Computed properties of BaIr2Ni (R3m)

The starting structure is a calculated one from the Alexandria database (agm003191552).

How was it computed?
r2SCAN: meta-GGA DFT (our DFT code), gave the structure
HSE06: hybrid DFT (our DFT code), relaxed for itself
PBEsol: plane-wave DFT (our DFT code), relaxed for itself
PET-OMat-S: machine-learned potential, relaxed for itself

Computing times, on virtual CPUs of a shared AMD EPYC server
Method | k-points | One run
r2SCAN (our DFT code) | 11×11×11 | 90 s on 1 CPU
PBEsol (our DFT code) | 11×11×11 | 72 s on 1 CPU
r2SCAN+SOC (our DFT code) | 11×11×11 | 2.8 min on 8 CPUs
OFR2 (VASP) | 11×11×11 | not given
HSEsol (our DFT code) | 9×9×9 | 68 s on 6 CPUs
HSE06 (our DFT code) | 9×9×9 | 63 s on 8 CPUs
PET-OMat-S | n/a | under 1 s on 1 CPU
PBEsol+DMFT (w2dynamics) | 10×10×10 | not given
One run is the wall time to compute the 4-atom cell from scratch, at fixed geometry with those k-points, plus any analysis of its bands, orbitals and charges, which differs between methods. DMFT's k-points and times are for primitive cells, which can have fewer atoms, and one run covers its bands and all the iterations of its loop.

The properties listed below are for a state with no moment on Ni. HSE06 tends to make a metal's bands too wide and its moments too large, so a GGA is often nearer to measurement. The density of states is a broadened average over interpolated bands, and can be 20% or more from the value at the Fermi level itself.

Where are the atoms?
The crystal is trigonal (R3m). Its primitive cell in POSCAR format:
BaIr2Ni
1.0
-4.3314 0 0
2.1657 -3.7511 0
2.1657 1.2504 5.5533
Ni Ba Ir
1 1 2
Direct
0.6511 0.8256 0.4767
0.0038 0.0019 0.0057
0.0025 0.5013 0.5038
0.3662 0.1831 0.5492

What is known of its stability?
At 0 K, PBEsol finds no imaginary vibration in a supercell of 256 atoms.

What does the calculation predict?
Property | Method and value
Formation energy (eV/atom) | r2SCAN gives −0.183, HSE06 gives −0.089, PBEsol gives −0.083, PET-OMat-S gives −0.127
Volume per atom (Å³) | r2SCAN gives 22.56, HSE06 gives 22.28, PBEsol gives 22.03, PET-OMat-S gives 22.96
Bulk modulus (GPa) | PBEsol gives 109, PET-OMat-S gives 88
Density of states at E_F (states/eV per atom) | r2SCAN gives 0.95, HSE06 gives 0.58, PBEsol gives 1.02
Shear modulus (GPa) | PBEsol gives 42, PET-OMat-S gives 36
Highest phonon at Γ (cm⁻¹) | HSE06 gives 235, PBEsol gives 241, PET-OMat-S gives 196

It has no band gap in r2SCAN, and the states at the Fermi level are mainly Ir d and Ni d. It has none in HSEsol or HSE06 either. Dynamical mean-field theory (PBEsol+DMFT in w2dynamics; U = 8.5 eV and J = 0.93 eV on Ni d) describes the paramagnet at 600 K. Such results depend on U and J. The paramagnet is a Fermi liquid. It has a mass enhancement of 1.2 and no large unscreened d moment.